Crystal record: V5Fe (Cmmm)

This crystal was modelled from V5Ru (Cmmm) by replacing Ru by Fe.

Method
Our DFT code relaxed the cell in r2SCAN, with our DFT code's soft PAW datasets, plane waves to 500 eV, Gaussian smearing of 0.1 eV. A copy was also relaxed with the hybrid HSE06 (our DFT code), PBEsol (our DFT code) and the hybrid HSE03+SOC (our DFT code).

Computing times, on virtual CPUs of a shared AMD EPYC server
Method | k-points | One run
r2SCAN (our DFT code) | 11×11×10 | 78 s on 1 CPU
PBEsol (our DFT code) | 11×11×10 | 53 s on 1 CPU
TPSS (VASP) | 11×11×10 | not given
HSE06 (our DFT code) | 9×9×8 | 57 s on 6 CPUs
HSE03+SOC (our DFT code) | 9×9×8 | 3.4 min on 16 CPUs
RPA@r2SCAN (VASP) | n/a | not given
One run is the wall time to compute the 6-atom cell from scratch, at fixed geometry with those k-points, plus any analysis of its bands, orbitals and charges, which differs between methods. The RPA's time for a cell covers about twenty starts of its program, on the primitive cell and several k-meshes, which count as one run.

The properties listed below are for a state with no moment on Fe. HSE06 tends to make a metal's bands too wide and its moments too large, so a GGA is often nearer to measurement. HSE03+SOC tends to make a metal's bands too wide and its moments too large, so a GGA is often nearer to measurement. HSE03 is the screened hybrid HSE with about the range that was first printed for it, which is shorter than HSE06's. The density of states is a broadened average over interpolated bands, and can be 20% or more from the value at the Fermi level itself.

Properties
Property | r2SCAN | HSE06 | PBEsol | HSE03+SOC
Formation energy (eV/atom) | −0.051 | 0.055 | −0.142 | n/a
Volume per atom (Å³) | 12.51 | 12.34 | 12.25 | 12.36
Bulk modulus (GPa) | n/a | n/a | 219 | n/a
Density of states at E_F (states/eV per atom) | 0.94 | 0.65 | 0.95 | 0.73
Shear modulus (GPa) | n/a | n/a | 68 | n/a
Debye temperature from elasticity (K) | n/a | n/a | 452 | n/a
Highest phonon at Γ (cm⁻¹) | 319 | 343 | 314 | n/a

It has no band gap in r2SCAN, and the states at the Fermi level are mainly V d. It has none in HSE06 or HSE03+SOC either.

Stability
At 0 K, r2SCAN finds no imaginary vibration at the zone centre. The RPA's numerical error is about 5 meV per atom in a crystal with a clear gap and 15 in one without, or at times three times that, so it doesn't resolve smaller differences. Its formation energies count from magnetic elements whose own energies can be 0.1 to 0.2 eV per atom off. In RPA@r2SCAN (VASP), at the r2SCAN geometry, this crystal's formation energy from the elements is −0.110 eV/atom.

Structure
The crystal is orthorhombic (Cmmm). Its primitive cell in POSCAR format:
V5Fe
1.0
-4.4172 0 2.0746
4.4172 0 2.0746
0 4.0951 0
V Fe
5 1
Direct
0 0 0
0.6633 0.3367 0
0.3367 0.6633 0
0.8384 0.1616 0.5
0.1616 0.8384 0.5
0.5 0.5 0.5